Relaxed structures: Ag2CdSiS3Se

In Ag2CdSiS3Se, every Cd atom was replaced by Mg, Mn or Zn. Each began in the structure of Ag2CdSiS3Se, and the atoms and the lattice relaxed within its symmetry.

Ag2CdSiS3Se (Cm), relaxed in LDA (VASP):
{"group": "Cm", "cell": {"a": 7.9, "b": 7.765, "c": 6.871, "beta": 124.63}, "sites": [["Ag", "4b", 0.4936, 0.2706, 0.9985], ["Cd", "2a", 0.0124, 0.5, 0.5146], ["S", "2a", 0.1246, 0, 0.295], ["S", "4b", 0.1217, 0.22, 0.7454], ["Se", "2a", 0.1655, 0.5, 0.2638], ["Si", "2a", 0.0161, 0, 0.5173]]}

Ag2MgSiS3Se (Cm), relaxed in PBEsol (our DFT code):
{"group": "Cm", "cell": {"a": 7.907, "b": 7.786, "c": 6.914, "beta": 124.66}, "sites": [["Ag", "4b", 0.4975, 0.27, 0.9985], ["Mg", "2a", 0.0089, 0.5, 0.5194], ["S", "2a", 0.129, 0, 0.2996], ["S", "4b", 0.1197, 0.223, 0.7373], ["Se", "2a", 0.1632, 0.5, 0.2728], ["Si", "2a", 0.0139, 0, 0.515]]}

Ag2MgSiS3Se (Cm), relaxed in r2SCAN (our DFT code):
{"group": "Cm", "cell": {"a": 7.892, "b": 7.769, "c": 7.055, "beta": 123.77}, "sites": [["Ag", "4b", 0.4985, 0.2709, 0.9999], ["Mg", "2a", 0.0076, 0.5, 0.5176], ["S", "2a", 0.1313, 0, 0.3058], ["S", "4b", 0.1164, 0.2229, 0.7305], ["Se", "2a", 0.1667, 0.5, 0.2791], ["Si", "2a", 0.0139, 0, 0.5152]]}

Ag2MgSiS3Se (Cm), relaxed in LDA (VASP):
{"group": "Cm", "cell": {"a": 7.852, "b": 7.732, "c": 6.832, "beta": 124.89}, "sites": [["Ag", "4b", 0.4971, 0.2699, 0.9983], ["Mg", "2a", 0.0095, 0.5, 0.5199], ["S", "2a", 0.1296, 0, 0.2982], ["S", "4b", 0.1203, 0.2239, 0.7391], ["Se", "2a", 0.161, 0.5, 0.2707], ["Si", "2a", 0.0141, 0, 0.5149]]}

Ag2MnSiS3Se (Cm), spin-polarized, relaxed in PBEsol (our DFT code):
{"group": "Cm", "cell": {"a": 7.745, "b": 7.619, "c": 6.933, "beta": 123.85}, "sites": [["Ag", "4b", 0.4999, 0.2751, 0.0016], ["Mn", "2a", 0.4895, 0.5, 0.4781], ["S", "2a", 0.3324, 0.5, 0.6923], ["S", "4b", 0.3847, 0.2295, 0.2686], ["Se", "2a", 0.3808, 0, 0.7243], ["Si", "2a", 0.4989, 0, 0.4865]]}

Ag2MnSiS3Se (Cm), spin-polarized, relaxed in r2SCAN (our DFT code):
{"group": "Cm", "cell": {"a": 7.817, "b": 7.702, "c": 7.066, "beta": 123.5}, "sites": [["Ag", "4b", 0.4988, 0.2731, 0.9998], ["Mn", "2a", 0.0092, 0.5, 0.5194], ["S", "2a", 0.1359, 0, 0.3088], ["S", "4b", 0.1149, 0.2255, 0.728], ["Se", "2a", 0.1635, 0.5, 0.28], ["Si", "2a", 0.0132, 0, 0.5144]]}

Ag2MnSiS3Se (Cm), spin-polarized, relaxed in LDA (VASP):
{"group": "Cm", "cell": {"a": 7.672, "b": 7.541, "c": 6.84, "beta": 123.85}, "sites": [["Ag", "4b", 0.4999, 0.277, 0.002], ["Mn", "2a", 0.4908, 0.5, 0.4774], ["S", "2a", 0.3345, 0.5, 0.691], ["S", "4b", 0.3835, 0.2315, 0.2676], ["Se", "2a", 0.3797, 0, 0.7272], ["Si", "2a", 0.499, 0, 0.4868]]}

Ag2ZnSiS3Se (Cm), relaxed in PBEsol (our DFT code):
{"group": "Cm", "cell": {"a": 7.586, "b": 7.43, "c": 7.034, "beta": 122.49}, "sites": [["Ag", "4b", 0.4991, 0.276, 0.9995], ["S", "2a", 0.1414, 0, 0.3082], ["S", "4b", 0.1161, 0.2336, 0.7306], ["Se", "2a", 0.1564, 0.5, 0.279], ["Si", "2a", 0.0131, 0, 0.5155], ["Zn", "2a", 0.0081, 0.5, 0.5155]]}

Ag2ZnSiS3Se (Cm), relaxed in r2SCAN (our DFT code):
{"group": "Cm", "cell": {"a": 7.596, "b": 7.463, "c": 7.154, "beta": 121.9}, "sites": [["Ag", "4b", 0.4999, 0.2758, 0.0009], ["S", "2a", 0.1419, 0, 0.3122], ["S", "4b", 0.1132, 0.232, 0.7249], ["Se", "2a", 0.1603, 0.5, 0.2842], ["Si", "2a", 0.0133, 0, 0.5155], ["Zn", "2a", 0.0075, 0.5, 0.515]]}

Ag2ZnSiS3Se (Cm), relaxed in LDA (VASP):
{"group": "Cm", "cell": {"a": 7.53, "b": 7.365, "c": 6.959, "beta": 122.64}, "sites": [["Ag", "4b", 0.4989, 0.2765, 0.9991], ["S", "2a", 0.1421, 0, 0.3073], ["S", "4b", 0.1169, 0.2348, 0.7324], ["Se", "2a", 0.154, 0.5, 0.2768], ["Si", "2a", 0.0131, 0, 0.5155], ["Zn", "2a", 0.0084, 0.5, 0.5157]]}

Ag2ZnSiS3Se (Cm), held on the lattice of Ag2CdSiS3Se, relaxed in HSE06 (our DFT code):
{"group": "Cm", "cell": {"a": 8.013, "b": 7.901, "c": 7.093, "beta": 123.9}, "sites": [["Ag", "4b", 0.0003, 0.2363, 0.0011], ["S", "2a", 0.1354, 0, 0.3086], ["S", "4b", 0.1135, 0.2269, 0.7237], ["Se", "2a", 0.1673, 0.5, 0.2901], ["Si", "2a", 0.0157, 0, 0.5167], ["Zn", "2a", 0.0033, 0.5, 0.5134]]}

Ag2ZnSiS3Se (Cm), held on the lattice of Ag2CdSiS3Se, relaxed in PBEsol (our DFT code):
{"group": "Cm", "cell": {"a": 7.959, "b": 7.827, "c": 6.947, "beta": 124.47}, "sites": [["Ag", "4b", 0.4984, 0.2674, 0.9992], ["S", "2a", 0.1367, 0, 0.3037], ["S", "4b", 0.117, 0.2303, 0.7312], ["Se", "2a", 0.1608, 0.5, 0.2822], ["Si", "2a", 0.0155, 0, 0.5165], ["Zn", "2a", 0.0053, 0.5, 0.5151]]}

Ag2ZnSiS3Se (Cm), held on the lattice of Ag2CdSiS3Se, relaxed in r2SCAN (our DFT code):
{"group": "Cm", "cell": {"a": 8.003, "b": 7.877, "c": 7.055, "beta": 124.01}, "sites": [["Ag", "4b", 0.4984, 0.2678, 0.0002], ["S", "2a", 0.1381, 0, 0.3095], ["S", "4b", 0.1138, 0.2284, 0.7252], ["Se", "2a", 0.1655, 0.5, 0.2872], ["Si", "2a", 0.0157, 0, 0.5167], ["Zn", "2a", 0.0055, 0.5, 0.5142]]}

Ag2ZnSiS3Se (Cm), held on the lattice of Ag2CdSiS3Se, relaxed in LDA (VASP):
{"group": "Cm", "cell": {"a": 7.9, "b": 7.765, "c": 6.871, "beta": 124.63}, "sites": [["Ag", "4b", 0.4985, 0.2671, 0.999], ["S", "2a", 0.137, 0, 0.3018], ["S", "4b", 0.118, 0.2318, 0.7331], ["Se", "2a", 0.1584, 0.5, 0.2805], ["Si", "2a", 0.0156, 0, 0.5165], ["Zn", "2a", 0.0051, 0.5, 0.5154]]}
